Relaxed structures: Y3Si2

One point defect at a time was put into Y3Si2: Si vacancy; Y vacancy (6-fold site); He interstitial. The perfect cell has 30 atoms. Its lattice was held, and the atoms relaxed.

Y3Si2 (P4/mbm), relaxed in r2SCAN+rVV10 (our DFT code):
{"group": "P4/mbm", "cell": {"a": 7.479, "c": 4.23}, "sites": [["Si", "4g", 0.1163, 0.3837, 0], ["Y", "2a", 0, 0, 0], ["Y", "4h", 0.1756, 0.6756, 0.5]]}

A neutral Si vacancy in Y3Si2 (P4/mbm), 30-atom cell, relaxed in r2SCAN (our DFT code):
{"group": "Amm2", "cell": {"a": 12.733, "b": 10.601, "c": 10.601}, "sites": [["Si", "2a", 0, 0, 0.1224], ["Si", "4c", 0.3311, 0, 0.8833], ["Si", "4c", 0.3335, 0, 0.1176], ["Si", "4d", 0, 0.117, 0.5029], ["Si", "8f", 0.3344, 0.118, 0.4995], ["Y", "2b", 0.5, 0, 0.3237], ["Y", "2b", 0.5, 0, 0.6754], ["Y", "4c", 0.1672, 0, 0.3258], ["Y", "4c", 0.1716, 0, 0.6682], ["Y", "4d", 0, 0.2452, 0.245], ["Y", "4e", 0.5, 0.1754, 0.0005], ["Y", "8f", 0.1694, 0.1753, 0.002], ["Y", "8f", 0.3325, 0.2492, 0.7507]]}

A neutral Si vacancy in Y3Si2 (P4/mbm), 30-atom cell, relaxed in PBEsol (our DFT code):
{"group": "Amm2", "cell": {"a": 12.491, "b": 10.504, "c": 10.504}, "sites": [["Si", "2a", 0, 0, 0.1203], ["Si", "4c", 0.3312, 0, 0.8828], ["Si", "4c", 0.3335, 0, 0.118], ["Si", "4d", 0, 0.1174, 0.5026], ["Si", "8f", 0.3345, 0.1182, 0.4997], ["Y", "2b", 0.5, 0, 0.3235], ["Y", "2b", 0.5, 0, 0.6756], ["Y", "4c", 0.1672, 0, 0.3257], ["Y", "4c", 0.1712, 0, 0.669], ["Y", "4d", 0, 0.245, 0.2453], ["Y", "4e", 0.5, 0.1756, 0.0003], ["Y", "8f", 0.1692, 0.1757, 0.0021], ["Y", "8f", 0.3325, 0.2492, 0.7507]]}

A neutral Si vacancy in Y3Si2 (P4/mbm), 30-atom cell, relaxed in r2SCAN+rVV10 (our DFT code):
{"group": "Amm2", "cell": {"a": 12.69, "b": 10.577, "c": 10.577}, "sites": [["Si", "2a", 0, 0, 0.1221], ["Si", "4c", 0.3312, 0, 0.8832], ["Si", "4c", 0.3335, 0, 0.1177], ["Si", "4d", 0, 0.1171, 0.5028], ["Si", "8f", 0.3343, 0.1181, 0.4995], ["Y", "2b", 0.5, 0, 0.3236], ["Y", "2b", 0.5, 0, 0.6755], ["Y", "4c", 0.1672, 0, 0.3257], ["Y", "4c", 0.1714, 0, 0.6686], ["Y", "4d", 0, 0.2455, 0.2453], ["Y", "4e", 0.5, 0.1755, 0.0004], ["Y", "8f", 0.1692, 0.1753, 0.0018], ["Y", "8f", 0.3325, 0.2492, 0.7507]]}

A neutral Y vacancy (6-fold site) in Y3Si2 (P4/mbm), 30-atom cell, relaxed in r2SCAN (our DFT code):
{"group": "Amm2", "cell": {"a": 12.733, "b": 10.601, "c": 10.601}, "sites": [["Si", "2b", 0.5, 0, 0.1168], ["Si", "2b", 0.5, 0, 0.8823], ["Si", "4c", 0.1671, 0, 0.8971], ["Si", "4c", 0.1688, 0, 0.1234], ["Si", "4e", 0.5, 0.1168, 0.4987], ["Si", "8f", 0.1719, 0.1162, 0.4913], ["Y", "2a", 0, 0, 0.3308], ["Y", "4c", 0.3328, 0, 0.3216], ["Y", "4c", 0.3393, 0, 0.6731], ["Y", "4d", 0, 0.1719, 0.0053], ["Y", "4e", 0.5, 0.2496, 0.2497], ["Y", "8f", 0.1579, 0.2341, 0.7466], ["Y", "8f", 0.3335, 0.1769, 0.0012]]}

A neutral Y vacancy (6-fold site) in Y3Si2 (P4/mbm), 30-atom cell, relaxed in PBEsol (our DFT code):
{"group": "Amm2", "cell": {"a": 12.491, "b": 10.504, "c": 10.504}, "sites": [["Si", "2b", 0.5, 0, 0.1171], ["Si", "2b", 0.5, 0, 0.8829], ["Si", "4c", 0.167, 0, 0.896], ["Si", "4c", 0.1683, 0, 0.1246], ["Si", "4e", 0.5, 0.1169, 0.4988], ["Si", "8f", 0.1715, 0.1169, 0.4909], ["Y", "2a", 0, 0, 0.3296], ["Y", "4c", 0.3331, 0, 0.3213], ["Y", "4c", 0.3385, 0, 0.6738], ["Y", "4d", 0, 0.1721, 0.0055], ["Y", "4e", 0.5, 0.2497, 0.2501], ["Y", "8f", 0.1571, 0.2335, 0.7462], ["Y", "8f", 0.333, 0.1769, 0.0015]]}

A neutral Y vacancy (6-fold site) in Y3Si2 (P4/mbm), 30-atom cell, relaxed in r2SCAN+rVV10 (our DFT code):
{"group": "Amm2", "cell": {"a": 12.69, "b": 10.577, "c": 10.577}, "sites": [["Si", "2b", 0.5, 0, 0.117], ["Si", "2b", 0.5, 0, 0.8824], ["Si", "4c", 0.167, 0, 0.8967], ["Si", "4c", 0.1687, 0, 0.1234], ["Si", "4e", 0.5, 0.1168, 0.4988], ["Si", "8f", 0.1716, 0.1163, 0.4914], ["Y", "2a", 0, 0, 0.3305], ["Y", "4c", 0.3328, 0, 0.3216], ["Y", "4c", 0.3391, 0, 0.6734], ["Y", "4d", 0, 0.172, 0.0053], ["Y", "4e", 0.5, 0.2496, 0.2498], ["Y", "8f", 0.1577, 0.234, 0.7465], ["Y", "8f", 0.3334, 0.1769, 0.0012]]}

A neutral Y vacancy (6-fold site) in Y3Si2 (P4/mbm), 30-atom cell, relaxed in LDA (CP2K):
{"group": "Amm2", "cell": {"a": 12.338, "b": 10.416, "c": 10.416}, "sites": [["Si", "2b", 0.5, 0, 0.1169], ["Si", "2b", 0.5, 0, 0.8833], ["Si", "4c", 0.1667, 0, 0.8959], ["Si", "4c", 0.1681, 0, 0.1245], ["Si", "4e", 0.5, 0.1167, 0.4989], ["Si", "8f", 0.1714, 0.1168, 0.4908], ["Y", "2a", 0, 0, 0.3289], ["Y", "4c", 0.3329, 0, 0.3209], ["Y", "4c", 0.3381, 0, 0.6745], ["Y", "4d", 0, 0.1727, 0.0056], ["Y", "4e", 0.5, 0.2499, 0.2503], ["Y", "8f", 0.1565, 0.2331, 0.7462], ["Y", "8f", 0.3329, 0.1773, 0.0017]]}

A neutral He interstitial in Y3Si2 (P4/mbm), 30-atom cell, relaxed in r2SCAN (our DFT code):
31
Lattice="7.4963 0 0 0 7.4963 0 0 0 12.7335" pbc="T T T"
Si 4.599 0.876 0.025
Si 2.866 6.601 0.018
Y 2.399 1.184 2.122
Y 6.23 2.446 2.122
He 2.862 3.372 2.122
Y 1.217 5.159 2.122
Y 5.093 6.185 2.122
Si 4.599 0.876 4.219
Si 2.866 6.601 4.227
Y 7.475 0.015 4.262
Si 0.879 2.887 4.252
Y 3.787 3.749 4.273
Si 6.633 4.635 4.267
Y 2.444 1.331 6.365
Y 6.188 2.442 6.376
Y 1.336 5.062 6.368
Y 5.063 6.185 6.368
Y 0.007 0.008 8.489
Si 4.625 0.883 8.489
Si 0.887 2.883 8.489
Y 3.763 3.762 8.489
Si 6.64 4.63 8.489
Si 2.882 6.636 8.489
Y 2.444 1.331 10.613
Y 6.188 2.442 10.601
Y 1.336 5.062 10.61
Y 5.063 6.185 10.61
Y 7.475 0.015 12.716
Si 0.879 2.887 12.726
Y 3.787 3.749 12.705
Si 6.633 4.635 12.711

A neutral He interstitial in Y3Si2 (P4/mbm), 30-atom cell, relaxed in PBEsol (our DFT code):
31
Lattice="7.4273 0 0 0 7.4273 0 0 0 12.4906" pbc="T T T"
Si 4.563 0.874 0.03
Si 0.878 2.851 0.002
Si 2.833 6.537 0.02
Y 2.376 1.207 2.082
Y 6.166 2.411 2.082
He 2.906 3.43 2.082
Y 1.215 5.086 2.082
Y 5.041 6.136 2.082
Si 4.563 0.874 4.133
Si 2.833 6.537 4.144
Y 7.411 0.006 4.185
Si 0.878 2.851 4.161
Y 3.746 3.72 4.226
Si 6.563 4.592 4.174
Y 2.418 1.312 6.245
Y 5.013 6.13 6.247
Y 6.129 2.411 6.252
Y 1.318 5.011 6.251
Y 0.003 0.001 8.327
Si 4.583 0.875 8.327
Si 0.878 2.844 8.327
Y 3.725 3.722 8.327
Si 6.568 4.585 8.327
Si 2.845 6.566 8.327
Y 2.418 1.312 10.409
Y 6.129 2.411 10.402
Y 1.318 5.011 10.403
Y 5.013 6.13 10.407
Y 3.746 3.72 12.428
Y 7.411 0.006 12.469
Si 6.563 4.592 12.48

A neutral He interstitial in Y3Si2 (P4/mbm), 30-atom cell, relaxed in r2SCAN+rVV10 (our DFT code):
31
Lattice="7.4789 0 0 0 7.4789 0 0 0 12.6898" pbc="T T T"
Si 4.59 0.876 0.026
Si 2.858 6.585 0.017
Y 2.392 1.187 2.115
Y 6.215 2.438 2.115
He 2.864 3.367 2.115
Y 1.217 5.144 2.115
Y 5.081 6.172 2.115
Y 7.458 0.014 4.248
Si 4.59 0.876 4.204
Si 0.879 2.879 4.236
Si 2.858 6.585 4.212
Y 3.778 3.741 4.258
Si 6.616 4.624 4.252
Y 2.438 1.328 6.343
Y 1.334 5.05 6.347
Y 5.051 6.17 6.346
Y 6.173 2.435 6.354
Y 0.006 0.008 8.46
Si 4.615 0.881 8.46
Si 0.885 2.874 8.46
Y 3.754 3.753 8.46
Si 6.623 4.619 8.46
Si 2.874 6.62 8.46
Y 2.438 1.328 10.576
Y 6.173 2.435 10.566
Y 1.334 5.05 10.573
Y 5.051 6.17 10.574
Y 7.458 0.014 12.672
Si 0.879 2.879 12.684
Y 3.778 3.741 12.662
Si 6.616 4.624 12.668
